Relaxed structures: SnGeSi

In SnGeSi, one Ge atom in 8 (next to 3 Ge and 1 Sn) was replaced by Al, Ga or Bi. All runs used one cell of 24 atoms, in which the atoms and the lattice relaxed.

SnGeSi (P3m1), relaxed in PBEsol (GPAW):
{"group": "P3m1", "cell": {"a": 4.172, "c": 10.201}, "sites": [["Ge", "1a", 0, 0, 0.9879], ["Ge", "1c", "2/3", "1/3", 0.9131], ["Si", "1b", "1/3", "2/3", 0.3353], ["Si", "1c", "2/3", "1/3", 0.6771], ["Sn", "1a", 0, 0, 0.2473], ["Sn", "1b", "1/3", "2/3", 0.5893]]}

Al substituting for Ge (next to 3 Ge and 1 Sn) in SnGeSi (P3m1), 1 in 8, relaxed in PBEsol (GPAW):
{"group": "P3m1", "cell": {"a": 8.336, "c": 10.233}, "sites": [["Al", "1a", 0, 0, 0.9866], ["Ge", "1b", "1/3", "2/3", 0.9158], ["Ge", "3d", 0.3317, 0.1658, 0.9139], ["Ge", "3d", 0.5019, 0.0039, 0.9858], ["Si", "1b", "1/3", "2/3", 0.6805], ["Si", "1c", "2/3", "1/3", 0.3314], ["Si", "3d", 0.1659, 0.3318, 0.3373], ["Si", "3d", 0.3366, 0.1683, 0.6788], ["Sn", "1a", 0, 0, 0.2461], ["Sn", "1c", "2/3", "1/3", 0.5835], ["Sn", "3d", 0.002, 0.501, 0.2458], ["Sn", "3d", 0.1668, 0.3335, 0.5905]]}

Ga substituting for Ge (next to 3 Ge and 1 Sn) in SnGeSi (P3m1), 1 in 8, relaxed in PBEsol (GPAW):
{"group": "P3m1", "cell": {"a": 8.329, "c": 10.223}, "sites": [["Ga", "1a", 0, 0, 0.9871], ["Ge", "1b", "1/3", "2/3", 0.9156], ["Ge", "3d", 0.3298, 0.1649, 0.9145], ["Ge", "3d", 0.5018, 0.0036, 0.9859], ["Si", "1b", "1/3", "2/3", 0.68], ["Si", "1c", "2/3", "1/3", 0.3322], ["Si", "3d", 0.1657, 0.3315, 0.3366], ["Si", "3d", 0.3358, 0.1679, 0.6791], ["Sn", "1a", 0, 0, 0.2441], ["Sn", "1c", "2/3", "1/3", 0.5848], ["Sn", "3d", 0.0018, 0.5009, 0.2458], ["Sn", "3d", "1/6", "1/3", 0.5901]]}

Bi substituting for Ge (next to 3 Ge and 1 Sn) in SnGeSi (P3m1), 1 in 8, relaxed in PBEsol (GPAW):
{"group": "P3m1", "cell": {"a": 8.442, "c": 10.273}, "sites": [["Bi", "1a", 0, 0, 0.9841], ["Ge", "1b", "1/3", "2/3", 0.9138], ["Ge", "3d", 0.0026, 0.5013, 0.9888], ["Ge", "3d", 0.3637, 0.1818, 0.9066], ["Si", "1b", "1/3", "2/3", 0.68], ["Si", "1c", "2/3", "1/3", 0.3295], ["Si", "3d", 0.169, 0.338, 0.3391], ["Si", "3d", 0.3378, 0.1689, 0.673], ["Sn", "1a", 0, 0, 0.2672], ["Sn", "1c", "2/3", "1/3", 0.5813], ["Sn", "3d", 0.0004, 0.5002, 0.2475], ["Sn", "3d", 0.1675, 0.3351, 0.5931]]}
